Relaxed structures from a DFT study of Mo on Zr's site in Pb2ZrTiO6 (R3m)

They can include metastable forms and reference structures, such as a clean host or a free molecule. Learned potentials proposed many of the starting structures, and made any amorphous part.

A periodic cell (MoO36Pb12Ti6Zr5, charge +2), relaxed in r2SCAN:
60
Lattice="5.7339 -6.621 -4.7477 -2.867 8.2762 -4.7477 5.7339 6.621 4.7477" pbc="T T T"
O 4.376 2.505 -7.758
Ti 2.794 1.611 -6.199
O 5.736 -1.667 -5.31
O 4.309 0.841 -5.333
O 2.884 3.301 -5.321
O 1.43 5.818 -5.303
O 4.312 5.784 -5.331
O 7.148 5.795 -5.312
Pb 2.887 -1.662 -4.777
Pb 0.011 3.344 -4.752
Pb 5.725 3.304 -4.798
Zr 5.75 0.01 -3.881
Zr 2.874 4.973 -3.892
Zr 8.593 4.972 -3.889
O 1.358 9.134 -2.996
O 7.252 -0.954 -2.882
O 4.219 -0.861 -2.852
O 5.737 1.759 -2.854
O 1.35 4.097 -2.856
O 2.853 6.761 -2.888
O 8.625 6.755 -2.881
O 4.149 9.1 -2.859
O 7.307 9.069 -2.864
O 4.382 4.116 -2.84
O 7.085 4.109 -2.823
Pb 5.679 -3.253 -2.442
Pb 2.886 1.676 -2.449
Pb 8.606 1.819 -2.438
Pb -0.012 6.535 -2.437
Pb 5.745 6.47 -2.448
Ti 2.873 -1.616 -1.481
Ti 8.597 -1.577 -1.475
Ti 0.021 3.28 -1.474
Ti 5.72 3.289 -1.474
Ti 2.941 8.231 -1.466
O 1.439 7.442 -0.589
O 2.83 9.918 -0.563
O 8.579 -0.007 -0.525
O 2.861 0.077 -0.537
O 4.252 2.437 -0.527
O 1.482 2.454 -0.527
O 7.156 2.486 -0.535
O 10.04 2.482 -0.534
O 5.71 4.956 -0.549
O 4.284 7.424 -0.525
O 7.173 7.422 -0.52
O 4.317 12.424 -0.535
Pb 5.788 -0.011 -0.09
Pb 2.842 4.996 -0.094
Mo 2.872 1.639 0.865
Zr 8.607 1.655 0.925
Zr 5.718 6.593 0.921
O 2.86 3.214 1.736
O 8.61 3.413 1.918
O 4.199 5.658 1.887
O 7.233 5.721 1.921
O 5.727 8.361 1.911
O 4.358 10.684 1.902
Pb 5.813 3.342 2.312
Pb 5.699 6.598 4.673

A periodic cell (MoO36Pb12Ti6Zr5, atomic moments summing to 1.8 μB), relaxed in r2SCAN:
60
Lattice="5.7339 -6.621 -4.7477 -2.867 8.2762 -4.7477 5.7339 6.621 4.7477" pbc="T T T"
O 4.172 2.469 -7.602
Ti 2.937 1.677 -6.26
O 5.777 -1.694 -5.279
O 4.307 0.829 -5.287
O 2.78 3.305 -5.266
O 4.274 5.768 -5.31
O 7.091 5.766 -5.288
O 1.372 5.823 -5.229
Pb 0.175 3.288 -4.815
Pb 5.87 3.362 -4.843
Zr 5.706 0.01 -3.875
Zr 2.927 4.964 -3.859
Zr 8.695 4.964 -3.914
O 7.21 -0.97 -2.876
O 7.12 4.114 -2.893
O 8.53 6.701 -2.862
O 2.801 6.751 -2.863
O 1.329 8.993 -2.91
O 4.11 9.146 -2.88
O 4.201 -0.852 -2.818
O 5.833 1.741 -2.828
O 1.358 4.116 -2.849
O 4.4 4.087 -2.811
O 7.191 9.019 -2.83
Pb 5.95 -3.326 -2.492
Pb 2.666 1.544 -2.523
Pb 6 6.563 -2.486
Pb 0.164 6.726 -2.477
Pb 8.513 1.815 -2.447
Ti 2.92 -1.662 -1.498
Ti 8.609 -1.597 -1.475
Ti -0.007 3.321 -1.496
Ti 5.66 3.281 -1.495
Ti 2.934 8.244 -1.496
O 7.214 2.524 -0.575
O 1.453 7.414 -0.55
O 2.738 9.929 -0.592
O 4.255 12.422 -0.591
O 2.763 0.036 -0.536
O 8.505 -0.018 -0.523
O 10.052 2.433 -0.543
O 1.433 2.451 -0.528
O 5.814 4.975 -0.548
O 7.192 7.436 -0.541
O 4.294 7.51 -0.521
O 4.37 2.478 -0.434
Pb 5.75 0.042 -0.055
Pb 8.506 4.981 -0.062
Pb 0.077 0.043 -0.047
Pb 2.779 4.907 -0.042
Mo 2.884 1.643 0.804
Zr 8.615 1.675 0.887
Zr 5.668 6.592 0.854
O 2.733 3.287 1.825
O 8.515 3.433 1.898
O 4.187 5.691 1.9
O 7.246 5.809 1.879
O 5.882 8.353 1.88
O 4.362 10.615 1.9
Pb 5.795 3.295 2.278

A periodic cell (MoO36Pb12Ti6Zr5, charge -2, atomic moments summing to 1.9 μB), relaxed in r2SCAN:
60
Lattice="5.7339 -6.621 -4.7477 -2.867 8.2762 -4.7477 5.7339 6.621 4.7477" pbc="T T T"
O 4.229 2.436 -7.558
Ti 2.926 1.69 -6.305
O 5.721 -1.649 -5.31
O 4.281 0.801 -5.284
O 2.852 3.305 -5.293
O 1.407 5.745 -5.297
O 4.307 5.755 -5.268
O 7.177 5.767 -5.303
Pb 0.004 3.331 -4.788
Pb 5.768 3.371 -4.794
Zr 5.729 0.001 -3.889
Zr 2.865 4.976 -3.89
Zr 8.612 4.965 -3.882
O 7.217 -0.914 -2.851
O 5.693 1.737 -2.854
O 7.09 4.075 -2.873
O 2.827 6.708 -2.864
O 8.617 6.72 -2.879
O 4.219 9.045 -2.88
O 7.244 9.046 -2.876
O 4.209 -0.885 -2.843
O 1.373 4.04 -2.848
O 4.347 4.052 -2.842
O 1.484 9.039 -2.819
Pb 5.851 -3.321 -2.453
Pb 0.017 6.734 -2.45
Pb 2.887 1.704 -2.42
Pb 8.608 1.661 -2.418
Pb 5.749 6.686 -2.409
Ti 8.603 -1.692 -1.551
Ti 2.815 8.302 -1.553
Ti 2.882 -1.64 -1.515
Ti 0.034 3.316 -1.503
Ti 5.703 3.3 -1.513
O 8.596 -0.005 -0.58
O 7.176 2.441 -0.584
O 10.012 2.469 -0.587
O 5.745 4.965 -0.56
O 4.304 7.411 -0.575
O 7.161 7.428 -0.579
O 2.86 9.941 -0.561
O 4.278 12.395 -0.587
O 2.86 -0.039 -0.503
O 1.394 2.48 -0.5
O 4.327 2.47 -0.496
O 1.435 7.422 -0.516
Pb 0.032 0.013 -0.039
Pb 5.716 0.068 -0.019
Pb 2.887 4.973 -0.013
Pb 8.581 4.989 -0.03
Mo 2.863 1.654 0.788
Zr 5.736 6.64 0.846
Zr 8.607 1.656 0.85
O 2.842 3.381 1.924
O 8.569 3.406 1.858
O 4.226 5.733 1.877
O 7.249 5.765 1.887
O 5.745 8.368 1.89
O 4.395 10.705 1.867
Pb 5.707 3.307 2.301

A periodic cell (MoO36Pb12Ti6Zr5, charge -4), relaxed in r2SCAN:
60
Lattice="5.7339 -6.621 -4.7477 -2.867 8.2762 -4.7477 5.7339 6.621 4.7477" pbc="T T T"
O 1.621 2.631 -7.638
O 4.319 2.349 -7.531
Ti 2.984 1.694 -6.336
O 5.909 -1.583 -5.3
O 3.002 3.325 -5.273
O 1.32 5.556 -5.253
O 7.081 5.594 -5.269
O 4.198 0.684 -5.25
O 4.201 5.933 -5.246
Pb 0.09 3.337 -4.799
Pb 5.804 3.352 -4.808
Zr 5.712 0.011 -3.889
Zr 2.892 4.961 -3.888
Zr 8.632 4.965 -3.899
O 7.345 -0.72 -2.853
O 7.215 3.89 -2.887
O -1.218 4.289 -2.895
O 8.431 6.733 -2.887
O 4.31 8.854 -2.875
O 4.335 -1.034 -2.789
O 1.627 -0.675 -2.847
O 5.509 1.728 -2.814
O 1.486 3.887 -2.815
O 4.461 4.242 -2.798
O 2.613 6.679 -2.836
O 1.567 9.176 -2.803
Pb 5.782 -3.386 -2.465
Pb 0.036 6.698 -2.472
Pb 8.594 1.649 -2.43
Pb 5.741 6.681 -2.395
Pb 2.852 1.666 -2.29
Ti 8.571 -1.745 -1.59
Ti 2.794 8.333 -1.571
Ti 2.877 -1.653 -1.5
Ti 0.016 3.322 -1.474
Ti 5.705 3.309 -1.487
O 7.093 2.249 -0.568
O 9.879 2.682 -0.561
O 7.034 7.62 -0.566
O 4.142 12.534 -0.593
O 8.853 0.005 -0.55
O 6.002 4.974 -0.517
O 4.2 7.218 -0.541
O 1.327 7.61 -0.494
O 3.033 9.917 -0.526
O 2.994 -0.137 -0.407
O 1.245 2.448 -0.387
O 4.332 2.655 -0.419
Pb 2.868 4.968 -0.058
Pb 5.64 0.063 -0.048
Pb 8.581 4.971 -0.046
Zr 8.59 1.635 0.828
Mo 2.853 1.66 0.751
Zr 5.749 6.658 0.844
O 8.395 3.388 1.847
O 4.357 5.554 1.881
O 2.709 3.367 1.956
O 5.585 8.346 1.961
Pb 5.657 3.333 2.292
Pb 5.727 6.614 4.659

A periodic cell (MoO36Pb12Ti6Zr5, charge -3, atomic moments summing to 1 μB), relaxed in r2SCAN:
60
Lattice="5.7339 -6.621 -4.7477 -2.867 8.2762 -4.7477 5.7339 6.621 4.7477" pbc="T T T"
O 1.602 2.585 -7.639
O 4.308 2.328 -7.533
Ti 2.93 1.692 -6.333
O 5.879 -1.626 -5.329
O 4.202 0.676 -5.278
O 3.001 3.298 -5.279
O 1.333 5.607 -5.288
O 7.111 5.633 -5.287
O 4.229 5.893 -5.28
Pb -0.003 3.372 -4.828
Pb 5.737 3.357 -4.832
Zr 5.727 0.001 -3.918
Zr 2.862 4.989 -3.91
Zr 8.596 4.951 -3.911
O 1.624 -0.705 -2.892
O 7.327 -0.747 -2.87
O 5.554 1.735 -2.876
O 7.191 3.934 -2.868
O -1.214 4.279 -2.916
O 2.679 6.693 -2.852
O 8.503 6.722 -2.9
O 4.325 8.873 -2.877
O 4.331 -1.042 -2.835
O 1.474 3.905 -2.845
O 4.427 4.196 -2.847
O 1.585 9.194 -2.816
Pb 5.75 -3.325 -2.474
Pb -0.054 6.664 -2.493
Pb 8.59 1.615 -2.442
Pb 2.872 1.741 -2.432
Pb 5.701 6.706 -2.432
Ti 8.581 -1.721 -1.593
Ti 2.798 8.314 -1.58
Ti 2.859 -1.63 -1.545
Ti 0.029 3.306 -1.518
Ti 5.712 3.311 -1.532
O 8.82 0.007 -0.582
O 7.092 2.268 -0.579
O 9.931 2.636 -0.588
O 4.216 7.222 -0.566
O 7.068 7.552 -0.602
O 4.2 12.521 -0.611
O 2.99 -0.043 -0.496
O 1.311 2.39 -0.485
O 4.266 2.558 -0.516
O 5.913 4.933 -0.529
O 1.364 7.56 -0.521
O 3.053 9.921 -0.543
Pb 5.659 0.098 -0.065
Pb 2.894 5.028 -0.08
Pb 8.584 4.972 -0.07
Zr 8.594 1.641 0.82
Mo 2.852 1.658 0.784
Zr 5.751 6.653 0.825
O 8.449 3.395 1.835
O 2.746 3.376 1.94
O 4.34 5.591 1.874
O 5.595 8.364 1.896
Pb 5.644 3.327 2.261
Pb 5.739 6.619 4.67

A periodic cell (MoO36Pb12Ti6Zr5, charge -1, atomic moments summing to 2.8 μB), relaxed in r2SCAN:
60
Lattice="5.7339 -6.621 -4.7477 -2.867 8.2762 -4.7477 5.7339 6.621 4.7477" pbc="T T T"
O 4.186 2.463 -7.585
Ti 2.937 1.687 -6.275
O 5.739 -1.675 -5.273
O 4.293 0.845 -5.284
O 2.789 3.299 -5.268
O 1.385 5.78 -5.258
O 4.282 5.759 -5.295
O 7.122 5.775 -5.275
Pb 0.161 3.28 -4.812
Pb 5.881 3.371 -4.828
Zr 5.709 0.01 -3.885
Zr 2.913 4.959 -3.861
Zr 8.685 4.966 -3.891
O 7.204 -0.929 -2.861
O 1.355 4.098 -2.85
O 7.106 4.116 -2.886
O 8.542 6.711 -2.864
O 7.198 9.024 -2.853
O 4.14 9.125 -2.869
O 4.205 -0.864 -2.834
O 5.8 1.746 -2.839
O 4.386 4.075 -2.817
O 2.817 6.716 -2.848
O 1.424 8.97 -2.848
Pb 5.948 -3.292 -2.495
Pb 2.665 1.535 -2.498
Pb 5.968 6.588 -2.483
Pb 0.184 6.82 -2.514
Pb 8.527 1.75 -2.446
Ti 2.903 -1.67 -1.506
Ti 8.622 -1.65 -1.507
Ti 0.001 3.342 -1.501
Ti 5.665 3.278 -1.512
Ti 2.9 8.271 -1.513
O 10.04 2.433 -0.566
O 7.203 2.498 -0.587
O 5.795 4.971 -0.557
O 7.178 7.443 -0.561
O 2.763 9.941 -0.576
O 4.261 12.399 -0.595
O 2.829 -0.037 -0.524
O 8.555 -0.024 -0.544
O 1.408 2.511 -0.523
O 4.362 2.483 -0.453
O 1.435 7.432 -0.545
O 4.287 7.499 -0.534
Pb 5.678 0.043 -0.023
Pb 0.021 0.054 -0.034
Pb 2.778 4.88 -0.006
Pb 8.533 4.971 -0.035
Mo 2.855 1.652 0.763
Zr 5.684 6.605 0.839
Zr 8.605 1.658 0.864
O 2.786 3.375 1.915
O 8.527 3.419 1.868
O 4.209 5.716 1.905
O 7.256 5.81 1.874
O 5.868 8.35 1.882
O 4.361 10.619 1.895
Pb 5.735 3.26 2.277

A periodic cell (MoO36Pb12Ti6Zr5, charge +1, atomic moments summing to 0.9 μB), relaxed in r2SCAN:
60
Lattice="5.7339 -6.621 -4.7477 -2.867 8.2762 -4.7477 5.7339 6.621 4.7477" pbc="T T T"
O 4.196 2.551 -7.682
Ti 2.893 1.655 -6.224
O 5.777 -1.681 -5.299
O 4.308 0.85 -5.318
O 2.797 3.311 -5.268
O 1.38 5.811 -5.254
O 4.241 5.82 -5.319
O 7.073 5.753 -5.268
Pb 0.167 3.307 -4.814
Pb 5.871 3.339 -4.834
Zr 5.71 0.015 -3.886
Zr 2.938 4.963 -3.865
Zr 8.683 4.957 -3.91
O 7.212 -0.925 -2.875
O 0.156 1.751 -2.864
O 7.125 4.095 -2.866
O 8.545 6.713 -2.87
O 2.775 6.78 -2.886
O 1.285 9.121 -2.946
O 4.093 9.138 -2.885
O 4.196 -0.85 -2.832
O 5.811 1.748 -2.828
O 4.412 4.11 -2.806
O 1.35 4.165 -2.845
O 7.207 9.023 -2.829
Pb 5.89 -3.318 -2.494
Pb 2.714 1.571 -2.475
Pb 8.465 1.807 -2.461
Pb 0.165 6.532 -2.473
Pb 5.986 6.527 -2.489
Ti 2.918 -1.644 -1.485
Ti 8.625 -1.612 -1.494
Ti -0.025 3.289 -1.497
Ti 5.655 3.292 -1.471
Ti 2.968 8.226 -1.477
O 7.167 2.493 -0.558
O 1.434 7.449 -0.586
O 2.754 9.92 -0.585
O 4.267 12.419 -0.575
O 2.765 0.037 -0.514
O 8.479 -0.028 -0.517
O 10.065 2.432 -0.532
O 1.483 2.464 -0.532
O 5.815 4.976 -0.539
O 7.21 7.435 -0.533
O 4.312 7.494 -0.515
O 4.281 2.518 -0.44
Pb 5.881 -0.06 -0.145
Pb 2.779 4.885 -0.055
Pb 0.077 0.015 -0.049
Pb 8.533 4.97 -0.04
Mo 2.881 1.626 0.855
Zr 8.621 1.66 0.896
Zr 5.677 6.591 0.886
O 2.698 3.304 1.807
O 8.502 3.419 1.899
O 4.196 5.688 1.92
O 7.246 5.794 1.895
O 4.375 10.632 1.914
Pb 5.864 3.299 2.271

A periodic cell (MoO36Pb12Ti6Zr5, charge -2, atomic moments summing to 1.9 μB), relaxed in r2SCAN:
60
Lattice="5.7339 -6.621 -4.7477 -2.867 8.2762 -4.7477 5.7339 6.621 4.7477" pbc="T T T"
O 4.249 2.381 -7.553
Ti 2.948 1.658 -6.297
O 5.775 -1.688 -5.27
O 4.267 0.763 -5.269
O 2.857 3.285 -5.279
O 1.386 5.689 -5.279
O 7.154 5.726 -5.285
O 4.273 5.79 -5.261
Pb 2.913 -1.703 -4.762
Pb 0.122 3.29 -4.785
Pb 5.835 3.322 -4.807
Zr 5.741 -0.025 -3.887
Zr 8.673 4.924 -3.879
Zr 2.904 4.959 -3.888
O 7.269 -0.865 -2.851
O 5.682 1.728 -2.857
O 1.407 3.951 -2.859
O 7.069 4.094 -2.876
O 8.495 6.689 -2.868
O 4.192 9.036 -2.858
O 7.266 9.074 -2.85
O 4.25 -0.951 -2.839
O 4.354 4.044 -2.823
O 2.762 6.677 -2.833
O 1.466 8.995 -2.84
Pb 5.928 6.545 -2.452
Pb 0.128 6.852 -2.503
Pb 5.829 -3.349 -2.443
Pb 8.692 1.559 -2.414
Pb 2.896 1.742 -2.444
Ti 8.625 -1.745 -1.557
Ti 2.887 -1.657 -1.511
Ti 0.028 3.313 -1.49
Ti 5.735 3.254 -1.507
Ti 2.909 8.243 -1.512
O 8.677 -0.005 -0.562
O 7.159 2.416 -0.567
O 5.782 4.951 -0.57
O 7.13 7.459 -0.558
O 2.842 9.92 -0.553
O 4.246 12.415 -0.57
O 2.891 -0.068 -0.487
O 1.398 2.451 -0.517
O 4.32 2.48 -0.503
O 10.008 2.503 -0.546
O 4.25 7.387 -0.523
O 1.399 7.459 -0.528
Pb 5.674 0.045 -0.006
Pb 2.892 4.925 -0.011
Mo 2.852 1.636 0.775
Zr 5.77 6.6 0.85
Zr 8.615 1.607 0.857
O 2.792 3.358 1.931
O 8.516 3.373 1.871
O 4.247 5.688 1.874
O 7.279 5.755 1.896
O 5.686 8.316 1.919
O 4.419 10.692 1.895
Pb 5.757 3.256 2.303
Pb 5.754 6.593 4.701

A periodic cell (MoO36Pb12Ti6Zr5, charge -4), relaxed in r2SCAN:
60
Lattice="5.7339 -6.621 -4.7477 -2.867 8.2762 -4.7477 5.7339 6.621 4.7477" pbc="T T T"
O 3.008 0.127 -7.632
O 4.213 2.54 -7.445
Ti 2.918 1.752 -6.307
O 5.663 -1.574 -5.352
O 4.271 0.81 -5.274
O 4.262 5.735 -5.27
O 1.43 5.78 -5.297
O 2.786 3.297 -5.205
O 7.111 5.784 -5.244
Pb 2.816 -1.428 -4.869
Pb 5.689 3.452 -4.805
Zr 5.732 0.021 -3.933
Zr 2.788 5 -3.896
Zr 8.566 5.012 -3.918
O 7.134 -0.983 -2.857
O 4.176 -0.888 -2.917
O 4.31 4.041 -2.857
O 7.082 4.066 -2.89
O 7.197 9.005 -2.855
O 4.173 9.098 -2.942
O 5.635 1.711 -2.819
O 1.357 4.113 -2.783
O 2.884 6.73 -2.833
O 1.421 9.07 -2.792
Pb -0.039 6.75 -2.469
Pb 5.85 -3.276 -2.436
Pb 2.921 1.715 -2.4
Pb 8.574 1.75 -2.404
Pb 5.666 6.762 -2.387
Ti 8.607 -1.732 -1.593
Ti 2.899 -1.608 -1.553
Ti 2.724 8.363 -1.642
Ti 5.653 3.316 -1.504
Ti 0.022 3.356 -1.518
O 8.42 0.015 -0.573
O 7.129 2.451 -0.571
O 9.975 2.468 -0.591
O 7.196 7.309 -0.566
O 4.398 7.584 -0.569
O 2.945 10.018 -0.599
O 4.226 12.498 -0.565
O 2.905 -0.053 -0.522
O 4.298 2.502 -0.489
O 5.632 4.989 -0.538
O 1.431 7.482 -0.496
O 1.342 2.602 -0.433
Pb 0.267 0.063 -0.058
Pb 5.896 0.073 -0.15
Pb 5.593 9.89 -0.067
Pb 2.847 4.819 -0.029
Mo 2.833 1.647 0.764
Zr 8.65 1.682 0.817
Zr 5.676 6.652 0.846
O 4.346 10.68 1.817
O 8.476 3.351 1.923
O 4.15 5.78 1.873
O 7.205 5.756 1.865
O 5.785 8.375 1.906
O 2.818 3.361 1.956
Pb 5.893 3.322 2.277

A periodic cell (MoO78Pb26Ti13Zr12, charge +2), relaxed in r2SCAN:
130
Lattice="11.4679 -3.3105 4.7477 8.6009 1.6552 -9.4954 2.867 8.2762 9.4954" pbc="T T T"
O 9.97 2.396 -7.649
Ti 8.607 1.666 -6.274
O 7.151 0.844 -5.362
O 8.607 3.311 -5.356
O 10.024 0.803 -5.347
O 12.903 0.816 -5.332
Pb 11.45 3.329 -4.79
Zr 11.462 -0.009 -3.884
Zr 17.204 0.037 -3.931
Zr 8.597 4.964 -3.896
O 12.991 -0.893 -2.906
O 15.707 -0.885 -2.904
O 18.714 -0.899 -2.925
O 5.72 1.748 -2.883
O 11.454 1.747 -2.89
O 17.204 1.76 -2.894
O 7.075 4.084 -2.893
O 10.116 4.086 -2.897
O 12.817 4.081 -2.901
Pb 8.611 1.643 -2.472
Pb 14.361 1.678 -2.457
Pb 11.491 6.587 -2.466
Ti 14.336 -1.657 -1.527
Ti 5.756 3.296 -1.506
Ti 11.461 3.283 -1.519
Ti 17.202 3.313 -1.524
O 2.912 -0.004 -0.594
O 14.298 0.003 -0.595
O 8.6 0.061 -0.585
O 9.982 2.447 -0.589
O 4.322 2.457 -0.59
O 7.227 2.45 -0.589
O 12.889 2.479 -0.593
O 15.759 2.474 -0.588
O 18.636 2.478 -0.599
O 11.464 4.949 -0.606
O 17.202 4.974 -0.589
O 10.026 7.415 -0.595
O 12.905 7.438 -0.587
Pb 5.682 -0.062 -0.144
Pb 11.557 -0.051 -0.142
Pb 17.205 0.021 -0.057
Pb 14.336 4.946 -0.059
Pb 8.594 5.016 -0.145
Mo 8.61 1.637 0.815
Zr 2.899 1.633 0.878
Zr 14.333 1.642 0.87
Zr 11.442 6.586 0.852
Zr 17.197 6.624 0.866
O 7.248 0.86 1.69
O 9.968 0.862 1.692
O 8.604 3.211 1.684
O 11.411 -1.506 1.82
O 4.474 0.795 1.832
O 12.742 0.803 1.825
O 20.067 3.407 1.847
O 7.267 5.639 1.823
O 9.931 5.641 1.817
O 11.472 8.346 1.847
O 15.84 0.759 1.872
O 2.887 3.395 1.859
O 14.33 3.408 1.854
O 12.983 5.749 1.859
O 18.715 5.745 1.863
O 15.676 5.758 1.86
Pb 8.605 -1.744 2.269
Pb 14.456 -1.713 2.275
Pb 5.678 3.34 2.283
Pb 11.531 3.33 2.284
Pb 17.205 3.296 2.293
Pb 14.209 8.195 2.264
Pb 8.604 8.435 2.254
Ti 5.663 -0.052 3.245
Ti 11.553 -0.05 3.249
Ti 8.602 5.044 3.24
Ti 14.354 4.956 3.235
Ti 20.072 4.952 3.218
O 7.183 -0.813 4.111
O 10.031 -0.813 4.108
O 5.767 1.645 4.117
O 11.445 1.643 4.117
O 4.3 4.139 4.15
O 7.188 4.104 4.114
O 10.021 4.105 4.112
O 12.903 4.127 4.147
O 12.914 -0.838 4.175
O 17.211 1.636 4.158
O 15.782 4.129 4.166
O 18.649 4.096 4.156
O 8.605 6.614 4.163
O 14.318 6.616 4.157
O 20.067 6.606 4.156
Pb 8.598 1.672 4.664
Pb 14.355 1.661 4.702
Pb 5.711 6.618 4.703
Pb 11.492 6.62 4.7
Pb 17.209 6.597 4.702
Zr 5.745 3.296 5.58
Zr 11.453 3.303 5.582
Zr 17.222 3.296 5.619
Zr 8.617 8.284 5.595
O 7.253 2.431 6.604
O 9.945 2.434 6.604
O 12.982 2.423 6.586
O 15.689 2.424 6.602
O 17.233 5.049 6.61
O 5.744 5.065 6.584
O 11.466 5.063 6.598
O 4.385 7.412 6.608
O 7.075 7.432 6.593
O 10.13 7.414 6.602
O 12.817 7.396 6.613
Pb 11.453 0.023 7.03
Pb 8.604 4.941 7.038
Pb 14.315 4.954 7.038
Ti 14.32 1.66 7.974
Ti 5.728 6.608 7.972
Ti 11.463 6.623 7.977
O 12.897 0.827 8.9
O 14.333 3.32 8.905
O 7.189 5.816 8.896
O 10.036 5.807 8.902
O 12.894 5.801 8.9
O 15.752 5.82 8.903
O 18.642 5.811 8.901
Pb 11.463 3.306 9.431
Pb 2.868 8.244 9.446
Zr 14.332 4.975 10.361
O 8.67 6.766 11.316
O 12.805 4.107 11.356

A periodic cell (MoO78Pb26Ti13Zr12, atomic moments summing to 1.8 μB), relaxed in r2SCAN:
130
Lattice="11.4679 -3.3105 4.7477 8.6009 1.6552 -9.4954 2.867 8.2762 9.4954" pbc="T T T"
O 9.962 2.431 -7.652
Ti 8.636 1.656 -6.275
O 8.61 3.313 -5.351
O 7.187 0.83 -5.348
O 10.057 0.828 -5.337
O 12.927 0.826 -5.343
O 15.793 0.825 -5.332
Pb 11.534 3.311 -4.796
Zr 11.505 0.005 -3.892
Zr 17.228 0.021 -3.899
Zr 8.635 4.956 -3.891
O 13.019 -0.89 -2.903
O 15.722 -0.894 -2.89
O 18.725 -0.902 -2.9
O 5.791 1.746 -2.89
O 11.51 1.748 -2.877
O 17.244 1.763 -2.894
O 7.108 4.082 -2.886
O 10.142 4.068 -2.884
O 12.845 4.085 -2.9
Pb 8.572 1.619 -2.464
Pb 14.336 1.714 -2.456
Pb 11.485 6.612 -2.453
Ti 14.354 -1.641 -1.522
Ti 5.757 3.305 -1.516
Ti 11.463 3.296 -1.511
Ti 17.227 3.305 -1.531
O 2.863 0.01 -0.6
O 8.569 0.022 -0.555
O 14.339 0 -0.591
O 7.187 2.425 -0.558
O 4.32 2.454 -0.596
O 12.948 2.495 -0.596
O 15.803 2.465 -0.587
O 18.666 2.494 -0.591
O 11.498 4.978 -0.607
O 17.216 4.972 -0.603
O 10.054 7.446 -0.593
O 12.911 7.458 -0.594
O 10.085 2.483 -0.52
Pb 11.489 0.035 -0.074
Pb 17.238 0.011 -0.053
Pb 8.637 4.945 -0.073
Pb 14.347 4.963 -0.058
Pb 5.824 0.029 -0.05
Mo 8.642 1.658 0.784
Zr 2.902 1.655 0.862
Zr 14.363 1.652 0.861
Zr 11.49 6.616 0.855
O 11.455 -1.522 1.83
O 10.006 0.763 1.793
O 12.781 0.818 1.832
O 8.54 3.294 1.783
O 2.868 3.417 1.847
O 20.103 3.399 1.848
O 7.281 5.689 1.836
O 9.966 5.68 1.825
O 12.998 5.722 1.849
O 15.864 0.739 1.865
O 4.393 0.769 1.864
O 7.107 0.799 1.866
O 14.362 3.405 1.851
O 15.698 5.75 1.853
O 18.721 5.705 1.852
O 11.473 8.365 1.856
Pb 14.385 -1.687 2.293
Pb 8.645 -1.557 2.27
Pb 5.896 3.241 2.258
Pb 11.513 3.326 2.27
Pb 17.258 3.331 2.294
Pb 14.423 8.296 2.292
Pb 8.636 8.373 2.271
Ti 5.788 0.012 3.207
Ti 11.51 -0.008 3.224
Ti 8.625 5.004 3.224
Ti 14.368 4.968 3.223
Ti 20.093 4.985 3.229
O 10.049 -0.834 4.141
O 12.91 -0.81 4.145
O 11.442 1.658 4.127
O 7.196 4.123 4.143
O 10.038 4.105 4.113
O 12.918 4.13 4.141
O 18.658 4.117 4.149
O 17.232 1.631 4.164
O 5.746 1.661 4.16
O 15.799 4.132 4.152
O 4.315 4.154 4.167
O 8.636 6.605 4.157
O 14.35 6.618 4.156
O 20.082 6.613 4.165
Pb 8.649 1.679 4.661
Pb 14.364 1.672 4.708
Pb 5.723 6.632 4.702
Pb 11.521 6.648 4.695
Pb 17.242 6.634 4.695
Zr 5.761 3.319 5.595
Zr 11.485 3.325 5.593
Zr 17.236 3.306 5.608
Zr 8.616 8.276 5.596
O 7.267 2.432 6.606
O 12.989 2.437 6.585
O 9.961 2.457 6.593
O 15.685 2.46 6.593
O 5.751 5.08 6.594
O 11.464 5.088 6.59
O 17.239 5.052 6.605
O 4.399 7.418 6.592
O 7.094 7.426 6.605
O 10.163 7.447 6.598
O 12.835 7.423 6.607
Pb 11.509 0.014 7.039
Pb 14.383 4.949 7.038
Pb 8.62 4.941 7.05
Ti 14.381 1.642 7.973
Ti 5.756 6.621 7.981
Ti 11.486 6.625 7.971
O 12.92 0.83 8.897
O 14.347 3.324 8.893
O 7.174 5.786 8.902
O 10.036 5.804 8.893
O 12.911 5.812 8.898
O 15.785 5.789 8.894
O 18.667 5.807 8.903
Pb 11.495 3.288 9.445
Pb 2.887 8.26 9.444
Zr 14.342 4.977 10.349
Zr 8.629 4.967 10.35
O 12.826 4.098 11.346
O 8.625 6.718 11.352
